Relaxed structures: Ga4PBi2Sb

Hydrostatic pressure was applied to Ga4PBi2Sb. The atoms and the lattice relaxed at each pressure.

Ga4PBi2Sb (I-42m), relaxed in r2SCAN (GPAW):
{"group": "I-42m", "cell": {"a": 6.055, "c": 12.15}, "sites": [["Bi", "4d", 0, 0.5, 0.25], ["Ga", "8i", 0.2309, 0.2309, 0.3848], ["P", "2b", 0, 0, 0.5], ["Sb", "2a", 0, 0, 0]]}

Ga4PBi2Sb (I-42m), relaxed in PBE (SIESTA):
{"group": "I-42m", "cell": {"a": 6.171, "c": 12.408}, "sites": [["Bi", "4d", 0, 0.5, 0.25], ["Ga", "8i", 0.2299, 0.2299, 0.3854], ["P", "2b", 0, 0, 0.5], ["Sb", "2a", 0, 0, 0]]}

Ga4PBi2Sb (I-42m), at 0.5 GPa, relaxed in PBEsol (VASP):
{"group": "I-42m", "cell": {"a": 6.012, "c": 12.079}, "sites": [["Bi", "4d", 0, 0.5, 0.25], ["Ga", "8i", 0.2294, 0.2294, 0.3856], ["P", "2b", 0, 0, 0.5], ["Sb", "2a", 0, 0, 0]]}

Ga4PBi2Sb (I-42m), at 0.5 GPa, relaxed in PBE+D3 (GPAW):
{"group": "I-42m", "cell": {"a": 6.073, "c": 12.18}, "sites": [["Bi", "4d", 0, 0.5, 0.25], ["Ga", "8i", 0.2308, 0.2308, 0.385], ["P", "2b", 0, 0, 0.5], ["Sb", "2a", 0, 0, 0]]}

Ga4PBi2Sb (I-42m), at 0.5 GPa, relaxed in r2SCAN (GPAW):
{"group": "I-42m", "cell": {"a": 6.037, "c": 12.114}, "sites": [["Bi", "4d", 0, 0.5, 0.25], ["Ga", "8i", 0.2309, 0.2309, 0.3849], ["P", "2b", 0, 0, 0.5], ["Sb", "2a", 0, 0, 0]]}

Ga4PBi2Sb (I-42m), at 0.5 GPa, relaxed in PBE (SIESTA):
{"group": "I-42m", "cell": {"a": 6.149, "c": 12.365}, "sites": [["Bi", "4d", 0, 0.5, 0.25], ["Ga", "8i", 0.2299, 0.2299, 0.3854], ["P", "2b", 0, 0, 0.5], ["Sb", "2a", 0, 0, 0]]}

Ga4PBi2Sb (I-42m), at 1 GPa, relaxed in PBEsol (VASP):
{"group": "I-42m", "cell": {"a": 5.994, "c": 12.043}, "sites": [["Bi", "4d", 0, 0.5, 0.25], ["Ga", "8i", 0.2294, 0.2294, 0.3856], ["P", "2b", 0, 0, 0.5], ["Sb", "2a", 0, 0, 0]]}

Ga4PBi2Sb (I-42m), at 1 GPa, relaxed in PBE+D3 (GPAW):
{"group": "I-42m", "cell": {"a": 6.054, "c": 12.142}, "sites": [["Bi", "4d", 0, 0.5, 0.25], ["Ga", "8i", 0.2308, 0.2308, 0.3851], ["P", "2b", 0, 0, 0.5], ["Sb", "2a", 0, 0, 0]]}

Ga4PBi2Sb (I-42m), at 1 GPa, relaxed in r2SCAN (GPAW):
{"group": "I-42m", "cell": {"a": 6.019, "c": 12.08}, "sites": [["Bi", "4d", 0, 0.5, 0.25], ["Ga", "8i", 0.2309, 0.2309, 0.3849], ["P", "2b", 0, 0, 0.5], ["Sb", "2a", 0, 0, 0]]}

Ga4PBi2Sb (I-42m), at 1 GPa, relaxed in PBE (SIESTA):
{"group": "I-42m", "cell": {"a": 6.127, "c": 12.327}, "sites": [["Bi", "4d", 0, 0.5, 0.25], ["Ga", "8i", 0.2299, 0.2299, 0.3855], ["P", "2b", 0, 0, 0.5], ["Sb", "2a", 0, 0, 0]]}

Ga4PBi2Sb (I-42m), at 1.5 GPa, relaxed in PBEsol (VASP):
{"group": "I-42m", "cell": {"a": 5.976, "c": 12.01}, "sites": [["Bi", "4d", 0, 0.5, 0.25], ["Ga", "8i", 0.2294, 0.2294, 0.3856], ["P", "2b", 0, 0, 0.5], ["Sb", "2a", 0, 0, 0]]}

Ga4PBi2Sb (I-42m), at 1.5 GPa, relaxed in PBE+D3 (GPAW):
{"group": "I-42m", "cell": {"a": 6.035, "c": 12.107}, "sites": [["Bi", "4d", 0, 0.5, 0.25], ["Ga", "8i", 0.2308, 0.2308, 0.3851], ["P", "2b", 0, 0, 0.5], ["Sb", "2a", 0, 0, 0]]}

Ga4PBi2Sb (I-42m), at 1.5 GPa, relaxed in r2SCAN (GPAW):
{"group": "I-42m", "cell": {"a": 6.002, "c": 12.046}, "sites": [["Bi", "4d", 0, 0.5, 0.25], ["Ga", "8i", 0.231, 0.231, 0.3849], ["P", "2b", 0, 0, 0.5], ["Sb", "2a", 0, 0, 0]]}

Ga4PBi2Sb (I-42m), at 1.5 GPa, relaxed in PBE (SIESTA):
{"group": "I-42m", "cell": {"a": 6.107, "c": 12.288}, "sites": [["Bi", "4d", 0, 0.5, 0.25], ["Ga", "8i", 0.2298, 0.2298, 0.3856], ["P", "2b", 0, 0, 0.5], ["Sb", "2a", 0, 0, 0]]}

Ga4PBi2Sb (I-42m), at 2 GPa, relaxed in PBEsol (VASP):
{"group": "I-42m", "cell": {"a": 5.96, "c": 11.977}, "sites": [["Bi", "4d", 0, 0.5, 0.25], ["Ga", "8i", 0.2294, 0.2294, 0.3857], ["P", "2b", 0, 0, 0.5], ["Sb", "2a", 0, 0, 0]]}

Ga4PBi2Sb (I-42m), at 2 GPa, relaxed in PBE+D3 (GPAW):
{"group": "I-42m", "cell": {"a": 6.018, "c": 12.072}, "sites": [["Bi", "4d", 0, 0.5, 0.25], ["Ga", "8i", 0.2308, 0.2308, 0.3851], ["P", "2b", 0, 0, 0.5], ["Sb", "2a", 0, 0, 0]]}

Ga4PBi2Sb (I-42m), at 2 GPa, relaxed in r2SCAN (GPAW):
{"group": "I-42m", "cell": {"a": 5.986, "c": 12.014}, "sites": [["Bi", "4d", 0, 0.5, 0.25], ["Ga", "8i", 0.231, 0.231, 0.3849], ["P", "2b", 0, 0, 0.5], ["Sb", "2a", 0, 0, 0]]}

Ga4PBi2Sb (I-42m), at 2 GPa, relaxed in PBE (SIESTA):
{"group": "I-42m", "cell": {"a": 6.088, "c": 12.248}, "sites": [["Bi", "4d", 0, 0.5, 0.25], ["Ga", "8i", 0.2297, 0.2297, 0.3856], ["P", "2b", 0, 0, 0.5], ["Sb", "2a", 0, 0, 0]]}
